Relaxed structures: CdSn3O4

In CdSn3O4 at 4.5 GPa, every Cd atom was replaced by Mg or Zn. Each began in the structure of CdSn3O4, and the atoms and the lattice relaxed at 4.5 GPa within its symmetry.

CdSn3O4 (Pmm2), at 4.5 GPa, relaxed in PBE+D3(BJ) (VASP):
{"group": "Pmm2", "cell": {"a": 3.747, "b": 7.624, "c": 4.38}, "sites": [["Cd", "1c", 0.5, 0, 0.726], ["O", "1a", 0, 0, 0.0041], ["O", "1b", 0, 0.5, 0.0124], ["O", "2h", 0.5, 0.2597, 0.0041], ["Sn", "1d", 0.5, 0.5, 0.7445], ["Sn", "2g", 0, 0.2435, 0.2524]]}

MgSn3O4 (Pmm2), at 4.5 GPa, relaxed in r2SCAN+D3(BJ) (VASP):
{"group": "Pmm2", "cell": {"a": 3.701, "b": 7.533, "c": 4.417}, "sites": [["Mg", "1c", 0.5, 0, 0.8396], ["O", "1a", 0, 0, 0.9858], ["O", "1b", 0, 0.5, 0.9976], ["O", "2h", 0.5, 0.2523, 0.9831], ["Sn", "1d", 0.5, 0.5, 0.731], ["Sn", "2g", 0, 0.2475, 0.2399]]}

ZnSn3O4 (Pmm2), at 4.5 GPa, relaxed in r2SCAN+D3(BJ) (VASP):
{"group": "Pmm2", "cell": {"a": 3.712, "b": 7.522, "c": 4.376}, "sites": [["O", "1a", 0, 0, 0.9756], ["O", "1b", 0, 0.5, 0.0003], ["O", "2h", 0.5, 0.2528, 0.9885], ["Sn", "1d", 0.5, 0.5, 0.7321], ["Sn", "2g", 0, 0.2462, 0.2451], ["Zn", "1c", 0.5, 0, 0.8247]]}
